Relaxed structures: CsCr5S8

The amount of Cl in CsCr5S8 was varied, by putting it in place of one S atom (site 1 of 4) in cells of 28 and 14 atoms. In each cell the atoms and the lattice relaxed.

Cl substituting for S (site 1 of 4) in CsCr5S8 (C2/m), 6.25% Cl, spin-polarized, not the ground state, relaxed in r2SCAN:
28
Lattice="-0.0002 7.0426 0.0001 -2.2027 0.0001 8.5843 9.0768 -1.7608 0.0327" pbc="T T T"
S 5.903 3.515 0.133
Cs 9.037 5.279 0.071
S 5.946 0.002 0.187
Cr 4.971 1.772 1.432
Cr 4.997 5.266 1.433
S 0.869 1.753 2.911
S 0.869 5.291 2.912
S 3.995 0.001 2.975
S 6.912 1.763 3.003
S 3.99 3.521 2.976
S 6.905 5.28 3.022
Cr 1.893 0.001 4.106
Cr 1.829 3.522 4.128
Cr 7.931 0.032 4.268
Cr 7.933 3.491 4.275
Cr 5.023 1.764 4.48
Cr 5.023 5.278 4.493
S 2.874 1.746 5.647
S -0.061 3.521 5.578
S 2.874 5.297 5.649
Cl -0.074 0.003 5.672
S 6.009 0.001 5.697
S 6.004 3.521 5.701
Cr 1.989 0.002 7.239
Cr 1.878 3.52 7.179
S 0.969 1.749 8.462
S 0.989 5.293 8.478
Cs -2.164 3.521 8.567

Cl substituting for S (site 1 of 4) in CsCr5S8 (C2/m), 6.25% Cl, spin-polarized, not the ground state, relaxed in PBEsol:
28
Lattice="-0.0002 6.8989 -0.0008 -2.1628 -0.001 8.3655 8.8753 -1.725 0.0227" pbc="T T T"
S 5.777 3.447 0.11
Cs 8.822 5.171 0.065
S 5.806 0.002 0.161
Cr 4.874 1.741 1.405
Cr 4.884 5.159 1.41
S 0.866 1.721 2.818
S 0.866 5.178 2.82
S 3.891 0.004 2.875
S 6.772 1.727 2.92
S 3.884 3.444 2.876
S 6.766 5.171 2.913
Cr 1.858 0 4.004
Cr 1.795 3.449 4.036
Cr 7.767 0.028 4.148
Cr 7.769 3.421 4.153
Cr 4.898 1.726 4.348
Cr 4.911 5.171 4.356
S -0.08 3.448 5.447
Cl -0.111 0 5.534
S 2.821 1.705 5.524
S 2.823 5.193 5.521
S 5.866 0.001 5.556
S 5.861 3.446 5.557
Cr 1.917 -0.002 7.032
Cr 1.813 3.448 6.975
S 0.934 1.716 8.264
Cs -2.135 3.449 8.348
S 0.933 5.181 8.267

Cl substituting for S (site 1 of 4) in CsCr5S8 (C2/m), 6.25% Cl, spin-polarized, not the ground state, relaxed in r2SCAN+rVV10:
28
Lattice="-0.0001 7.01 -0.0001 -2.1701 0 8.5119 9.0265 -1.7526 0.054" pbc="T T T"
S 5.888 3.5 0.127
Cs 8.994 5.254 0.09
S 5.928 0.002 0.177
Cr 4.959 1.764 1.427
Cr 4.981 5.243 1.429
S 0.876 1.745 2.873
S 0.876 5.265 2.874
S 3.987 0.001 2.954
S 6.894 1.755 2.984
S 3.979 3.505 2.957
S 6.887 5.255 3.001
Cr 1.89 0.001 4.073
Cr 1.828 3.505 4.097
Cr 7.9 0.03 4.256
Cr 7.902 3.476 4.263
Cr 5.007 1.756 4.461
Cr 5.007 5.254 4.473
Cl -0.075 0.003 5.643
S 2.866 1.738 5.614
S -0.059 3.505 5.551
S 2.866 5.272 5.615
S 5.982 0 5.685
S 5.977 3.505 5.688
Cr 1.877 3.504 7.132
Cr 1.982 0.001 7.189
S 0.967 1.742 8.419
S 0.985 5.268 8.433
Cs -2.137 3.505 8.495

Cl substituting for S (site 1 of 4) in CsCr5S8 (C2/m), 12.5% Cl, spin-polarized, not the ground state, relaxed in r2SCAN:
14
Lattice="0 3.5236 0 2.1851 0 -8.6077 -9.1514 -1.7618 -0.0709" pbc="T T T"
Cs -6.957 1.762 -8.649
S -0.965 1.762 -8.5
Cr -1.908 0 -7.227
S -6.108 0 -5.738
S -2.919 1.762 -5.686
S 0 0 -5.647
Cr -5.058 1.762 -4.559
Cr 0.991 1.762 -4.399
Cr -1.898 0 -4.171
S -4.055 0 -3.002
S -0.911 1.762 -2.953
Cl -7.053 1.762 -2.945
Cr -4.928 1.762 -1.413
S -5.904 0 -0.165

Cl substituting for S (site 1 of 4) in CsCr5S8 (C2/m), 12.5% Cl, spin-polarized, not the ground state, relaxed in PBEsol:
14
Lattice="0 3.4497 0 2.1009 0 -8.3909 -8.9089 -1.7249 -0.0971" pbc="T T T"
Cs 2.082 0 -8.361
S -0.975 1.725 -8.289
Cr -1.909 0 -7.029
S -5.898 0 -5.632
S -2.885 1.725 -5.555
S 0.011 0 -5.549
Cr -4.927 1.725 -4.425
Cr 0.978 1.725 -4.316
Cr -1.857 0 -4.096
S -3.935 0 -2.914
Cl -6.872 1.725 -2.913
S -0.894 1.725 -2.885
Cr -4.824 1.725 -1.394
S -5.793 0 -0.157

Cl substituting for S (site 1 of 4) in CsCr5S8 (C2/m), 12.5% Cl, spin-polarized, not the ground state, relaxed in r2SCAN+rVV10:
14
Lattice="0 3.5073 0 2.1536 0 -8.5344 -9.0979 -1.7537 -0.0903" pbc="T T T"
Cs -6.942 1.754 -8.595
S -0.965 1.754 -8.454
Cr -1.908 0 -7.179
S -6.077 0 -5.723
S -2.907 1.754 -5.652
S 0.004 0 -5.617
Cr -5.038 1.754 -4.538
Cr 0.981 1.754 -4.358
Cr -1.891 0 -4.137
S -4.042 0 -2.983
Cl -7.027 1.754 -2.924
S -0.914 1.754 -2.91
Cr -4.916 1.754 -1.411
S -5.893 0 -0.159
